Cubic GaNbO4 from first principles

The starting structure is a calculated one from the Alexandria database (agm003747428).

How was it computed?
We optimised the atoms and lattice with plane-wave HSE06 in VASP, keeping the symmetry. For comparison we relaxed it with r2SCAN (VASP) and the machine-learned potential MACE-MPA-0.

Computing times, on virtual CPUs of a shared Intel Xeon server
Method | k-points | One run
HSE06 (VASP) | 3×3×3 | not given
r2SCAN (VASP) | 5×5×5 | not given
MS2 (GPAW) | 5×5×5 | 2.1 min on 2 CPUs
DSH (VASP) | 3×3×3 | not given
HSE06+BSE (VASP) | 5×5×5 | not given
MACE-MPA-0 | n/a | under 1 s on 1 CPU
One run is the wall time to compute the 6-atom cell from scratch, at fixed geometry with those k-points, plus any analysis of its bands, orbitals and charges, which differs between methods. One run of DSH (VASP) leaves out the run for its permittivity. Semilocal runs correct the energies, forces and stresses of HSE06 (VASP) for a coarse k-mesh, and a single run's time leaves them out. The time of a method with +BSE in its name includes its semilocal bands and screening, but not the run whose gap it borrows.

The HSE06 k-mesh is coarse, which can put its gap about 0.05 eV off.

Where are the atoms?
The crystal is cubic (F-43m). Its primitive cell in JSON:
{"lattice_angstrom": [[-2.9737, 2.9737, 4.2054], [2.9737, -2.9737, 4.2054], [2.9737, 2.9737, -4.2054]], "species": ["O", "O", "O", "O", "Ga", "Nb"], "fractional": [[0.1248, 0.3745, 0.2497], [0.6255, 0.8752, 0.7503], [0.1248, 0.8752, 0.7503], [0.1248, 0.8752, 0.2497], [0.0, 0.0, 0.0], [0.25, 0.75, 0.5]]}

What is known of its stability?
At 0 K, HSE06 finds no imaginary vibration at the zone centre, though local-orbital PBEsol in the program SIESTA finds it unstable, with imaginary vibration at the zone centre (down to 37i cm⁻¹).

What does the calculation predict?
Method | Band gap (eV) | Formation energy (eV/atom) | Volume per atom (Å³) | Bulk modulus (GPa)
HSE06 | 6.59 | −2.452 | 24.79 | n/a
r2SCAN | 5.61 | −2.487 | 25.08 | n/a
MACE-MPA-0 | n/a | −2.394 | 26.03 | 78

In HSE06 the gap is direct; the valence edge is mainly O p; the conduction edge is mainly O s and Ga s. The hybrid DSH in the program VASP disagrees on the band gap, giving 9.23 eV. Excitons were added by the Bethe-Salpeter equation (HSE06+BSE, in VASP), on PBEsol bands moved rigidly to the gap of HSE06. In tests, such excitons' binding energies lay up to 35% above those of published calculations. The ions are held still. In a polar crystal their screening weakens the real binding, at times severalfold if it is well under 1 eV. The equation's k-mesh and limited bands can put its refractive index 5% off, or 10% near the absorption edge. HSE06's gap is often 1 to 3 eV too narrow in a wide-gap crystal, and about 1 eV in a thin film, which puts the excitons too low by as much, and an index up to 15% too high. In HSE06+BSE, the lowest direct exciton's binding energy is 2.47 eV, the lowest bright exciton's energy is 4.35 eV and the mean refractive index at 589 nm is 1.71. The binding energy counts from the smallest direct gap, and that exciton is dark or weak.

What has been measured?
A sample of this composition has been made, with a cell that fits C2/m (Morosin et al., 1965).